IrCo3Ag (R3m)

IrCo3Ag was built from IrCo3Pt (R3m; itself made from Co by substitution) by replacing Pt by Ag.

PBEsol: plane-wave DFT (VASP), gave the structure
SevenNet-l3i5: machine-learned potential, relaxed for itself
mBEEF: meta-GGA DFT (VASP), at the PBEsol geometry
r2SCAN: meta-GGA DFT (VASP), relaxed for itself

Computing times, on virtual CPUs of a shared Intel Xeon server
Method | k-points | One run
PBEsol (VASP) | 15×15×15 | not given
mBEEF (VASP) | 15×15×15 | not given
r2SCAN (VASP) | 15×15×15 | not given
SevenNet-l3i5 | n/a | under 1 s on 1 CPU
PBEsol+DMFT (w2dynamics) | 14×14×14 | 15 min on 8 CPUs
One run is the wall time to compute the 5-atom cell from scratch, at fixed geometry with those k-points, plus any analysis of its bands, orbitals and charges, which differs between methods. DMFT's k-points and times are for primitive cells, which can have fewer atoms, and one run covers its bands and all the iterations of its loop.

mBEEF is a meta-GGA that was fitted to molecules, solids and adsorption together. The density of states is a broadened average over interpolated bands, and can be 20% or more from the value at the Fermi level itself. Bulk IrCo3Ag was computed with parallel spins. At its relaxed geometry under PBEsol, one antiparallel start ends about 145 meV per magnetic atom higher, and no other order was tried.

Formation energy (eV/atom): PBEsol gives 0.222, SevenNet-l3i5 gives 0.193
Spin moment per atom (μB): PBEsol gives 1.02, mBEEF gives 1.25, r2SCAN gives 1.29
Volume per atom (Å³): PBEsol gives 12.61, SevenNet-l3i5 gives 13.32
Bulk modulus (GPa): SevenNet-l3i5 gives 188
Density of states at E_F (states/eV per atom): PBEsol gives 1.23, mBEEF gives 0.84, r2SCAN gives 0.82

It has no band gap in PBEsol, and the states at the Fermi level are mainly Co d and Ir d. In Quantum ESPRESSO, PBEsol gives a density of states at E_F of 1.13 states/eV per atom. Dynamical mean-field theory (PBEsol+DMFT in w2dynamics; U = 7.3 eV and J = 0.88 eV on Co d) describes the paramagnet at 600 K. Such results depend on U and J. The paramagnet is a metal whose quasiparticles are damped, so its mass enhancement is rough. It has a mass enhancement of 2.5 and unscreened d moments of up to 1.1 μB.

At 0 K, SevenNet-l3i5 finds it unstable, with imaginary vibration in a supercell of 80 atoms (down to 77i cm⁻¹). In PBEsol it is unstable against its elements.

Trigonal, R3m (No. 160, hexagonal axes), with a = 2.626 Å, c = 31.687 Å
Co 3a (0, 0, 0.4062), 3a (0, 0, 0.7978), 3a (0, 0, 0.5964)
Ir 3a (0, 0, 0.1986)
Ag 3a (0, 0, 0.0009)